Ba2Au2Sn (Immm)

The starting structure is a calculated one from the Alexandria database (agm002383097).

Method
We optimised the atoms and lattice with plane-wave r2SCAN in our DFT code, keeping the symmetry. For comparison we relaxed it with the hybrid HSE06 (our DFT code), PBEsol (our DFT code) and the machine-learned potential MACE-MPA-0.

Computing times, on virtual CPUs of a shared AMD EPYC server
Method | k-points | One run
r2SCAN (our DFT code) | 9×9×9 | 2.2 min on 1 CPU
PBEsol (our DFT code) | 9×9×9 | 84 s on 1 CPU
mBEEF (VASP) | 9×9×9 | not given
r2SCAN+SOC (our DFT code) | 9×9×9 | 2.1 min on 2 CPUs
HSE06 (our DFT code) | 7×7×7 | 47 s on 6 CPUs
MACE-MPA-0 | n/a | under 1 s on 1 CPU
One run is the wall time to compute the 5-atom cell from scratch, at fixed geometry with those k-points, plus any analysis of its bands, orbitals and charges, which differs between methods.

HSE06 tends to make a metal's bands too wide and its moments too large, so a GGA is often nearer to measurement. The density of states is a broadened average over interpolated bands, and can be 20% or more from the value at the Fermi level itself.

Structure
data_Ba2Au2Sn
_symmetry_space_group_name_H-M 'Immm'
_symmetry_Int_Tables_number 71
_cell_length_a 4.836
_cell_length_b 6.572
_cell_length_c 9.604
_cell_angle_alpha 90
_cell_angle_beta 90
_cell_angle_gamma 90
loop_
_atom_site_label
_atom_site_fract_x
_atom_site_fract_y
_atom_site_fract_z
Sn1 0.5 0 0
Ba1 0 0 0.2958
Au1 0 0.2799 0

Properties
Formation energy (eV/atom): r2SCAN gives −0.801, HSE06 gives −0.728, PBEsol gives −0.726, MACE-MPA-0 gives −0.708
Volume per atom (Å³): r2SCAN gives 30.52, HSE06 gives 30.58, PBEsol gives 29.09, MACE-MPA-0 gives 31.39
Bulk modulus (GPa): HSE06 gives 42, PBEsol gives 48, MACE-MPA-0 gives 38
Density of states at E_F (states/eV per atom): r2SCAN gives 0.29, HSE06 gives 0.25, PBEsol gives 0.34
Shear modulus (GPa): HSE06 gives 17, PBEsol gives 20, MACE-MPA-0 gives 18
Debye temperature from elasticity (K): HSE06 gives 151, PBEsol gives 162, MACE-MPA-0 gives 153
Highest phonon at Γ (cm⁻¹): r2SCAN gives 104, HSE06 gives 104, PBEsol gives 108, MACE-MPA-0 gives 86

It has no band gap in r2SCAN. It has none in HSE06 either.

Stability
At 0 K, r2SCAN finds no imaginary vibration at the zone centre.